Relaxed structures: NbSiC2

Films of NbSiC2 with (10-10) faces were cut to different thicknesses. Each has the bulk's composition, and bare surfaces. Indices refer to the conventional cell of the ordered crystal (P63mc). The in-plane lattice was held at the bulk's, and all atoms relaxed.

NbSiC2 (P63mc), relaxed in LDA (Quantum ESPRESSO):
{"group": "P6_3mc", "cell": {"a": 3.181, "c": 10.903}, "sites": [["C", "2a", 0, 0, 0.0139], ["C", "2b", "1/3", "2/3", 0.7362], ["Nb", "2a", 0, 0, 0.3148], ["Si", "2b", "1/3", "2/3", 0.5591]]}

The (10-10) surface of NbSiC2 (P63mc), 5.5 Å film, relaxed in LDA (Quantum ESPRESSO):
16
Lattice="3.1807 0 0 0 10.9049 0 0 0 17.5989" pbc="T T F"
C 1.59 5.568 6.823
Nb 1.59 1.66 7.251
Si 0 4.759 7.316
C 0 8.479 7.334
C 0 2.873 7.37
Si 0 10.292 7.478
Nb 1.59 7.32 7.821
C 1.59 10.87 8.457
C 0 5.418 9.142
Nb 0 1.867 9.778
Si 1.59 4.84 10.121
C 1.59 8.326 10.229
C 1.59 3.027 10.264
Nb 0 7.112 10.348
Si 1.59 10.211 10.283
C 0 0.115 10.776

The (10-10) surface of NbSiC2 (P63mc), 8.3 Å film, relaxed in LDA (Quantum ESPRESSO):
24
Lattice="3.1807 0 0 0 10.9049 0 0 0 20.3582" pbc="T T F"
C 0 8.733 6.936
Si 0 10.532 7.118
Nb 1.59 1.835 7.155
C 1.59 5.661 7.38
Nb 1.59 7.668 7.555
C 0 2.928 7.745
Si 0 4.885 7.931
C 1.59 0.143 8.295
Nb 0 1.59 9.73
C 1.59 7.981 9.653
C 0 4.997 9.809
Si 1.59 9.872 9.793
C 0 10.45 10.549
Si 1.59 4.42 10.565
Nb 0 7.042 10.628
C 1.59 2.529 10.705
C 1.59 5.595 12.064
Si 0 10.338 12.427
C 0 8.38 12.613
Nb 1.59 2.216 12.804
C 1.59 0.208 12.978
Si 0 5.08 13.241
Nb 1.59 7.288 13.203
C 0 3.281 13.422

The (10-10) surface of NbSiC2 (P63mc), 11.0 Å film, relaxed in LDA (Quantum ESPRESSO):
32
Lattice="3.1807 0 0 0 10.9049 0 0 0 23.1175" pbc="T T F"
C 0 8.336 6.325
Si 0 10.014 6.894
Nb 1.59 7.591 7.316
C 1.59 10.747 7.453
Nb 1.59 1.968 7.609
C 1.59 5.706 7.959
C 0 3.073 8.063
Si 0 4.878 8.462
C 1.59 8.411 9.266
Si 1.59 10.305 9.346
Nb 0 2.09 10.047
Nb 0 7.296 10.018
C 0 10.826 10.188
C 0 5.089 10.339
Si 1.59 4.623 11.22
C 1.59 2.69 11.271
C 0 8.142 11.847
Si 0 10.075 11.898
C 1.59 10.541 12.778
C 1.59 5.373 12.93
Nb 1.59 1.843 13.099
Nb 1.59 7.542 13.071
Si 0 4.853 13.771
C 0 2.958 13.852
Si 1.59 10.331 14.656
C 1.59 8.525 15.055
C 0 0.253 15.158
Nb 0 7.421 15.508
C 0 5.294 15.664
Nb 0 2.138 15.801
Si 1.59 4.561 16.224
C 1.59 2.884 16.792

The (10-10) surface of NbSiC2 (P63mc), 13.8 Å film, relaxed in LDA (Quantum ESPRESSO):
40
Lattice="3.1807 0 0 0 10.9049 0 0 0 25.8768" pbc="T T F"
C 0 8.738 6.594
Si 0 10.552 6.915
Nb 1.59 1.941 7.311
Nb 1.59 7.772 7.362
C 0 3.038 7.908
C 1.59 5.784 7.857
C 1.59 0.015 7.954
Si 0 4.894 8.314
C 1.59 8.35 9.404
Si 1.59 10.179 9.624
Nb 0 1.995 9.959
Nb 0 7.213 10.027
C 0 5 10.21
C 0 10.799 10.444
C 1.59 2.626 11.068
Si 1.59 4.55 11.067
C 0 8.14 11.932
Si 0 10.087 12.151
C 1.59 5.134 12.829
Nb 1.59 7.292 12.898
Nb 1.59 1.84 12.979
C 1.59 10.586 13.048
Si 0 4.635 13.725
C 0 2.687 13.945
C 1.59 8.078 14.809
Si 1.59 10.002 14.81
C 0 5.346 15.433
C 0 10.452 15.667
Nb 0 1.761 15.85
Nb 0 7.448 15.918
Si 1.59 4.726 16.253
C 1.59 2.897 16.473
Si 0 10.346 17.562
C 1.59 5.467 17.923
C 1.59 0.332 18.02
C 0 8.491 17.969
Nb 1.59 2.32 18.515
Nb 1.59 7.393 18.566
Si 0 5.099 18.961
C 0 3.285 19.283
